Relaxed structures: Hf8CN7

One point defect at a time was put into Hf8CN7: N vacancy (site 1 of 5); Hf vacancy (site 4 of 4); N interstitial. The perfect cell has 32 atoms. Its lattice was held, and the atoms relaxed.

Hf8CN7 (P2/m), relaxed in r2SCAN:
{"group": "P2/m", "cell": {"a": 5.463, "b": 3.157, "c": 10.883, "beta": 90.06}, "sites": [["C", "1a", 0, 0, 0], ["Hf", "2m", 0.333, 0, 0.624], ["Hf", "2m", 0.333, 0, 0.123], ["Hf", "2n", 0.1663, 0.5, 0.3758], ["Hf", "2n", 0.1666, 0.5, 0.8779], ["N", "1c", 0, 0, 0.5], ["N", "1e", 0.5, 0.5, 0], ["N", "1h", 0.5, 0.5, 0.5], ["N", "2m", 0.0019, 0, 0.2531], ["N", "2n", 0.4978, 0.5, 0.2511]]}

Hf8CN7 (P2/m), relaxed in PBEsol:
{"group": "P2/m", "cell": {"a": 5.433, "b": 3.14, "c": 10.812, "beta": 90.04}, "sites": [["C", "1a", 0, 0, 0], ["Hf", "2m", 0.3331, 0, 0.6244], ["Hf", "2m", 0.3332, 0, 0.1235], ["Hf", "2n", 0.1664, 0.5, 0.3753], ["Hf", "2n", 0.1668, 0.5, 0.8772], ["N", "1c", 0, 0, 0.5], ["N", "1e", 0.5, 0.5, 0], ["N", "1h", 0.5, 0.5, 0.5], ["N", "2m", 0.0018, 0, 0.2528], ["N", "2n", 0.498, 0.5, 0.2512]]}

A neutral N vacancy (site 1 of 5) in Hf8CN7 (P2/m), 32-atom cell, relaxed in r2SCAN:
31
Lattice="-5.4634 3.1572 -0.0027 5.4634 3.1572 0.0027 -0.0053 -3.1572 -10.8827" pbc="T T T"
C -0.005 3.157 -10.805
Hf 0.92 -1.551 -9.561
Hf 3.602 0 -9.555
Hf 0.92 1.551 -9.561
Hf -1.82 0 -9.522
N -2.719 1.578 -8.152
N -0.017 0 -8.133
N 2.744 1.579 -8.149
Hf 1.815 0 -6.823
Hf -0.929 1.55 -6.777
Hf 4.534 1.607 -6.775
Hf 1.852 3.157 -6.781
N -0.003 3.157 -5.511
N 0.007 0 -5.431
N -2.737 1.584 -5.438
N 2.726 1.574 -5.436
Hf -1.82 0 -4.078
Hf -4.556 1.58 -4.105
Hf 0.908 1.577 -4.102
Hf -1.821 3.157 -4.098
N 0.009 3.157 -2.773
N 0.007 0 -2.737
N -2.744 1.576 -2.735
N 2.72 1.581 -2.733
Hf 1.816 3.157 -1.352
Hf -0.912 1.575 -1.318
Hf -3.649 3.157 -1.336
Hf -0.912 4.739 -1.318
N -2.732 1.579 -0.004
N 2.731 1.578 -0.001
C 0 3.157 -0.008

A neutral N vacancy (site 1 of 5) in Hf8CN7 (P2/m), 32-atom cell, relaxed in PBEsol:
31
Lattice="-5.4334 3.1399 -0.0018 5.4334 3.1399 0.0018 -0.0036 -3.1399 -10.8115" pbc="T T T"
C -0.004 3.14 -10.736
Hf 0.917 -1.543 -9.497
Hf -1.81 0 -9.459
Hf 3.583 0 -9.494
Hf 0.917 1.543 -9.497
N -0.015 0 -8.081
N -2.704 1.57 -8.097
N 2.73 1.57 -8.095
Hf 1.807 0 -6.777
Hf -0.922 1.542 -6.732
Hf 4.512 1.598 -6.73
Hf 1.843 3.14 -6.735
N -0.002 3.14 -5.475
N 0.004 0 -5.396
N -2.719 1.572 -5.403
N 2.714 1.568 -5.401
Hf -4.53 1.571 -4.076
Hf 0.903 1.569 -4.074
Hf -1.81 3.14 -4.07
Hf -1.81 0 -4.048
N 0.007 0 -2.718
N -2.728 1.569 -2.718
N 2.705 1.571 -2.716
N 0.008 3.14 -2.748
Hf -0.908 1.567 -1.316
Hf -3.627 3.14 -1.33
Hf 1.807 3.14 -1.346
Hf -0.908 4.713 -1.316
N 2.715 1.571 -0.001
C 0.002 3.14 -0.007
N 2.715 4.709 -0.001

A neutral Hf vacancy (site 4 of 4) in Hf8CN7 (P2/m), 32-atom cell, relaxed in r2SCAN:
31
Lattice="-5.4634 3.1572 -0.0027 5.4634 3.1572 0.0027 -0.0053 -3.1572 -10.8827" pbc="T T T"
C -0.007 3.157 -10.846
Hf 0.942 -1.533 -9.546
Hf 3.582 0 -9.531
Hf 0.942 1.533 -9.546
N 0.092 0 -8.07
N 2.706 1.501 -8.097
N -2.757 1.656 -8.1
N -0.013 3.157 -8.148
Hf 1.823 0 -6.754
Hf -0.92 1.55 -6.849
Hf 4.543 1.608 -6.846
Hf 1.855 3.157 -6.833
N -0.001 3.157 -5.465
N -0.011 0 -5.419
N -2.727 1.572 -5.433
N 2.736 1.586 -5.43
Hf -1.814 0 -4.077
Hf -4.566 1.579 -4.09
Hf 0.898 1.578 -4.087
Hf -1.814 3.157 -4.098
N 0.001 3.157 -2.773
N 0.011 0 -2.729
N -2.75 1.586 -2.749
N 2.713 1.571 -2.746
Hf 1.814 3.157 -1.384
Hf -0.933 1.602 -1.287
Hf -3.616 3.157 -1.311
Hf -0.933 4.712 -1.287
N 2.683 1.661 -0.063
N 2.683 4.653 -0.063
C 0.047 3.157 -0.041

A neutral Hf vacancy (site 4 of 4) in Hf8CN7 (P2/m), 32-atom cell, relaxed in PBEsol:
31
Lattice="-5.4334 3.1399 -0.0018 5.4334 3.1399 0.0018 -0.0036 -3.1399 -10.8115" pbc="T T T"
C -0.004 3.14 -10.778
Hf 0.938 -1.53 -9.478
Hf 3.569 0 -9.468
Hf 0.938 1.53 -9.478
N -2.738 1.64 -8.05
N -0.01 3.14 -8.098
N 0.085 0 -8.027
N 2.695 1.5 -8.048
Hf -0.913 1.546 -6.805
Hf 4.521 1.594 -6.803
Hf 1.841 3.14 -6.794
Hf 1.815 0 -6.71
N -0.013 0 -5.386
N -2.711 1.559 -5.396
N 2.722 1.581 -5.395
N 0.002 3.14 -5.428
Hf -4.539 1.571 -4.06
Hf 0.894 1.569 -4.058
Hf -1.805 3.14 -4.069
Hf -1.806 0 -4.047
N -0.004 3.14 -2.751
N 0.012 0 -2.709
N -2.733 1.581 -2.731
N 2.7 1.559 -2.729
Hf 1.804 3.14 -1.377
Hf -0.927 1.588 -1.284
Hf -3.598 3.14 -1.298
Hf -0.927 4.692 -1.284
N 2.672 1.646 -0.058
N 2.672 4.633 -0.058
C 0.04 3.14 -0.036

A neutral N interstitial in Hf8CN7 (P2/m), 32-atom cell, relaxed in r2SCAN:
33
Lattice="-5.4634 3.1572 -0.0027 5.4634 3.1572 0.0027 -0.0053 -3.1572 -10.8827" pbc="T T T"
N -2.89 -1.363 -10.818
N -2.89 1.459 -10.818
Hf -1.856 0.048 -9.572
Hf 0.857 -1.51 -9.523
Hf 3.586 0.048 -9.466
Hf 0.857 1.606 -9.523
N -0.026 0.048 -8.143
N -2.74 1.622 -8.144
N 2.723 1.631 -8.142
N -0.019 3.205 -8.137
Hf 1.835 0.048 -6.795
Hf -0.896 1.631 -6.82
Hf 4.567 1.622 -6.817
Hf 1.83 3.205 -6.819
N 0.038 0.048 -5.474
N -2.698 1.626 -5.46
N 2.765 1.627 -5.457
N 0.041 3.205 -5.477
Hf -1.749 0.048 -4.149
Hf -4.488 1.63 -4.134
Hf 0.975 1.623 -4.131
Hf -1.766 3.205 -4.131
N 0.072 0.048 -2.804
N -2.687 1.615 -2.763
N 2.776 1.638 -2.76
N 0.138 3.205 -2.849
Hf -0.837 1.761 -1.474
Hf -0.837 4.649 -1.474
Hf -3.641 3.205 -1.39
Hf 1.975 3.205 -1.3
N 4.055 3.205 -0.616
C -0.086 0.048 -0.053
C 0.02 3.205 -0.026

A neutral N interstitial in Hf8CN7 (P2/m), 32-atom cell, relaxed in PBEsol:
33
Lattice="-5.4334 3.1399 -0.0018 5.4334 3.1399 0.0018 -0.0036 -3.1399 -10.8115" pbc="T T T"
N -2.86 -1.362 -10.75
N -2.86 1.457 -10.75
Hf 0.859 -1.509 -9.455
Hf -1.841 0.048 -9.504
Hf 0.859 1.604 -9.455
Hf 3.565 0.048 -9.395
N -0.022 0.048 -8.091
N -2.725 1.615 -8.089
N 2.709 1.62 -8.088
N -0.021 3.187 -8.084
Hf 1.822 0.048 -6.751
Hf -0.892 1.62 -6.776
Hf 4.542 1.615 -6.774
Hf 1.82 3.187 -6.776
N 0.036 0.048 -5.437
N -2.683 1.618 -5.426
N 2.75 1.617 -5.425
N 0.038 3.187 -5.441
Hf -1.744 0.048 -4.118
Hf -4.464 1.621 -4.106
Hf 0.969 1.614 -4.104
Hf -1.756 3.187 -4.104
N 0.065 0.048 -2.781
N 0.137 3.187 -2.831
N -2.672 1.612 -2.748
N 2.761 1.623 -2.746
Hf -0.833 1.754 -1.467
Hf -0.833 4.62 -1.467
Hf -3.623 3.187 -1.384
Hf 1.966 3.187 -1.298
N 4.028 3.187 -0.609
C -0.089 0.048 -0.056
C 0.027 3.187 -0.024
